Relaxed structures: K2MgGeS4

In K2MgGeS4, every Ge atom was replaced by Si or Sn. Each began in the structure of K2MgGeS4, and the atoms and the lattice relaxed within its symmetry.

K2MgGeS4 (I-42m), relaxed in r2SCAN+D3(BJ)-ATM (our DFT code):
{"group": "I-42m", "cell": {"a": 7.667, "c": 6.364}, "sites": [["Ge", "2b", 0, 0, 0.5], ["K", "4c", 0, 0.5, 0], ["Mg", "2a", 0, 0, 0], ["S", "8i", 0.1597, 0.1597, 0.7221]]}

K2MgGeS4 (I-42m), relaxed in TM (VASP):
{"group": "I-42m", "cell": {"a": 7.598, "c": 6.349}, "sites": [["Ge", "2b", 0, 0, 0.5], ["K", "4c", 0, 0.5, 0], ["Mg", "2a", 0, 0, 0], ["S", "8i", 0.1616, 0.1616, 0.7228]]}

K2MgGeS4 (I-42m), relaxed in LDA (CP2K):
{"group": "I-42m", "cell": {"a": 7.465, "c": 6.329}, "sites": [["Ge", "2b", 0, 0, 0.5], ["K", "4c", 0, 0.5, 0], ["Mg", "2a", 0, 0, 0], ["S", "8i", 0.1642, 0.1642, 0.7194]]}

K2MgSiS4 (I-42m), relaxed in TM (VASP):
{"group": "I-42m", "cell": {"a": 7.593, "c": 6.268}, "sites": [["K", "4c", 0, 0.5, 0], ["Mg", "2a", 0, 0, 0], ["S", "8i", 0.157, 0.157, 0.7132], ["Si", "2b", 0, 0, 0.5]]}

K2MgSiS4 (I-42m), relaxed in LDA (CP2K):
{"group": "I-42m", "cell": {"a": 7.449, "c": 6.255}, "sites": [["K", "4c", 0, 0.5, 0], ["Mg", "2a", 0, 0, 0], ["S", "8i", 0.1601, 0.1601, 0.7107], ["Si", "2b", 0, 0, 0.5]]}

K2MgSnS4 (I-42m), relaxed in r2SCAN+D3(BJ)-ATM (our DFT code):
{"group": "I-42m", "cell": {"a": 7.733, "c": 6.554}, "sites": [["K", "4c", 0, 0.5, 0], ["Mg", "2a", 0, 0, 0], ["S", "8i", 0.1665, 0.1665, 0.741], ["Sn", "2b", 0, 0, 0.5]]}

K2MgSnS4 (I-42m), relaxed in TM (VASP):
{"group": "I-42m", "cell": {"a": 7.672, "c": 6.541}, "sites": [["K", "4c", 0, 0.5, 0], ["Mg", "2a", 0, 0, 0], ["S", "8i", 0.1686, 0.1686, 0.7419], ["Sn", "2b", 0, 0, 0.5]]}

K2MgSnS4 (I-42m), relaxed in LDA (CP2K):
{"group": "I-42m", "cell": {"a": 7.534, "c": 6.503}, "sites": [["K", "4c", 0, 0.5, 0], ["Mg", "2a", 0, 0, 0], ["S", "8i", 0.1714, 0.1714, 0.7377], ["Sn", "2b", 0, 0, 0.5]]}

K2MgSnS4 (I-42m), held on the lattice of K2MgGeS4, relaxed in r2SCAN (our DFT code):
{"group": "I-42m", "cell": {"a": 7.74, "c": 6.397}, "sites": [["K", "4c", 0, 0.5, 0], ["Mg", "2a", 0, 0, 0], ["S", "8i", 0.1678, 0.1678, 0.7424], ["Sn", "2b", 0, 0, 0.5]]}

K2MgSnS4 (I-42m), held on the lattice of K2MgGeS4, relaxed in PBEsol (our DFT code):
{"group": "I-42m", "cell": {"a": 7.63, "c": 6.381}, "sites": [["K", "4c", 0, 0.5, 0], ["Mg", "2a", 0, 0, 0], ["S", "8i", 0.1711, 0.1711, 0.7424], ["Sn", "2b", 0, 0, 0.5]]}

K2MgSnS4 (I-42m), held on the lattice of K2MgGeS4, relaxed in r2SCAN+D3(BJ)-ATM (our DFT code):
{"group": "I-42m", "cell": {"a": 7.668, "c": 6.364}, "sites": [["K", "4c", 0, 0.5, 0], ["Mg", "2a", 0, 0, 0], ["S", "8i", 0.1694, 0.1694, 0.7428], ["Sn", "2b", 0, 0, 0.5]]}

K2MgSnS4 (I-42m), held on the lattice of K2MgGeS4, relaxed in TM (VASP):
{"group": "I-42m", "cell": {"a": 7.603, "c": 6.35}, "sites": [["K", "4c", 0, 0.5, 0], ["Mg", "2a", 0, 0, 0], ["S", "8i", 0.1716, 0.1716, 0.7437], ["Sn", "2b", 0, 0, 0.5]]}

K2MgSnS4 (I-42m), held on the lattice of K2MgGeS4, relaxed in LDA (CP2K):
{"group": "I-42m", "cell": {"a": 7.465, "c": 6.329}, "sites": [["K", "4c", 0, 0.5, 0], ["Mg", "2a", 0, 0, 0], ["S", "8i", 0.1742, 0.1742, 0.7396], ["Sn", "2b", 0, 0, 0.5]]}
